Relaxed structures: URhAl

A uniaxial stress strained URhAl along [0001]. Positive strain is tensile. The atoms and the rest of the lattice relaxed, so that the only stress is the imposed one.

URhAl (P-62m), +0.75% uniaxial strain along [0001], spin-polarized, relaxed in PBEsol (our DFT code):
{"group": "P-62m", "cell": {"a": 6.687, "c": 4.165}, "sites": [["Al", "3f", 0, 0.235, 0], ["Rh", "1b", 0, 0, 0.5], ["Rh", "2c", "1/3", "2/3", 0], ["U", "3g", 0, 0.5727, 0.5]]}

URhAl (P-62m), +0.75% uniaxial strain along [0001], spin-polarized, relaxed in r2SCAN (VASP):
{"group": "P-62m", "cell": {"a": 6.808, "c": 4.2}, "sites": [["Al", "3f", 0, 0.2322, 0], ["Rh", "1b", 0, 0, 0.5], ["Rh", "2c", "1/3", "2/3", 0], ["U", "3g", 0, 0.5706, 0.5]]}

URhAl (P-62m), +1.5% uniaxial strain along [0001], spin-polarized, relaxed in PBEsol (our DFT code):
{"group": "P-62m", "cell": {"a": 6.665, "c": 4.196}, "sites": [["Al", "3f", 0, 0.235, 0], ["Rh", "1b", 0, 0, 0.5], ["Rh", "2c", "1/3", "2/3", 0], ["U", "3g", 0, 0.5722, 0.5]]}

URhAl (P-62m), +1.5% uniaxial strain along [0001], spin-polarized, relaxed in r2SCAN (VASP):
{"group": "P-62m", "cell": {"a": 6.786, "c": 4.232}, "sites": [["Al", "3f", 0, 0.2324, 0], ["Rh", "1b", 0, 0, 0.5], ["Rh", "2c", "1/3", "2/3", 0], ["U", "3g", 0, 0.5705, 0.5]]}

URhAl (P-62m), +2.25% uniaxial strain along [0001], spin-polarized, relaxed in PBEsol (our DFT code):
{"group": "P-62m", "cell": {"a": 6.644, "c": 4.228}, "sites": [["Al", "3f", 0, 0.235, 0], ["Rh", "1b", 0, 0, 0.5], ["Rh", "2c", "1/3", "2/3", 0], ["U", "3g", 0, 0.5717, 0.5]]}

URhAl (P-62m), +2.25% uniaxial strain along [0001], spin-polarized, relaxed in r2SCAN (VASP):
{"group": "P-62m", "cell": {"a": 6.765, "c": 4.263}, "sites": [["Al", "3f", 0, 0.2326, 0], ["Rh", "1b", 0, 0, 0.5], ["Rh", "2c", "1/3", "2/3", 0], ["U", "3g", 0, 0.5704, 0.5]]}

URhAl (P-62m), +2.25% uniaxial strain along [0001], other dimensions held, spin-polarized, relaxed in PBEsol (our DFT code):
{"group": "P-62m", "cell": {"a": 6.709, "c": 4.228}, "sites": [["Al", "3f", 0, 0.2352, 0], ["Rh", "1b", 0, 0, 0.5], ["Rh", "2c", "1/3", "2/3", 0], ["U", "3g", 0, 0.5728, 0.5]]}

URhAl (P-62m), +2.25% uniaxial strain along [0001], other dimensions held, spin-polarized, relaxed in r2SCAN (VASP):
{"group": "P-62m", "cell": {"a": 6.829, "c": 4.263}, "sites": [["Al", "3f", 0, 0.2324, 0], ["Rh", "1b", 0, 0, 0.5], ["Rh", "2c", "1/3", "2/3", 0], ["U", "3g", 0, 0.5711, 0.5]]}
